Computed properties of Ru2PtCu2Al3 (Cmm2)

Ru2PtCu2Al3 was derived from Ir2PtCu2Al3 (Cmm2; itself made from IrCuAl2 by substitution) by replacing Ir by Ru.

How was it computed?
We optimised the atoms and lattice with plane-wave PBEsol, keeping the symmetry. For comparison we relaxed it with the hybrid HSE06 and the machine-learned potential PET-MAD-S 1.6.

Computing times, on virtual CPUs of a shared AMD EPYC server
Method | k-points | One run
PBEsol | 8×8×6 | 68 s on 1 CPU
r2SCAN | 8×8×6 | 77 s on 2 CPUs
HSE06 | 7×7×5 | 79 s on 4 CPUs
PET-MAD-S 1.6 | n/a | under 1 s on 1 CPU
One run is the wall time to compute the 8-atom cell from scratch, at fixed geometry with those k-points, plus any analysis of its bands, orbitals and charges, which differs between methods.

A machine-learned potential finds that this structure, once disturbed, distorts and gains at least 6 meV per atom. HSE06 tends to make a metal's bands too wide and its moments too large, so a GGA is often nearer to measurement. The density of states is a broadened average over interpolated bands, and can be 20% or more from the value at the Fermi level itself.

Where are the atoms?
The crystal is orthorhombic (Cmm2). Its primitive cell in fractional coordinates:
a, b, c = 4.582, 4.582, 5.396 Å; α, β, γ = 90°, 90°, 109.04°
Al 0 0.5 0.4886
Al 0.5 0 0.4886
Al 0 0 0.7976
Cu 0 0.5 0.992
Cu 0.5 0 0.992
Ru 0.5 0.5 0.7246
Ru 0 0 0.3032
Pt 0.5 0.5 0.2134

What does the calculation predict?
Property | Method and value
Formation energy (eV/atom) | PBEsol gives −0.328, HSE06 gives −0.417, PET-MAD-S 1.6 gives −0.365
Volume per atom (Å³) | PBEsol gives 13.38, HSE06 gives 13.53, PET-MAD-S 1.6 gives 13.57
Density of states at E_F (states/eV per atom) | PBEsol gives 0.61, HSE06 gives 0.41
Highest phonon at Γ (cm⁻¹) | PBEsol gives 425, PET-MAD-S 1.6 gives 453

It has no band gap in PBEsol. It has none in HSE06 either.

What is known of its stability?
At 0 K, PBEsol finds it unstable, with imaginary vibration at the zone centre (down to 63i cm⁻¹).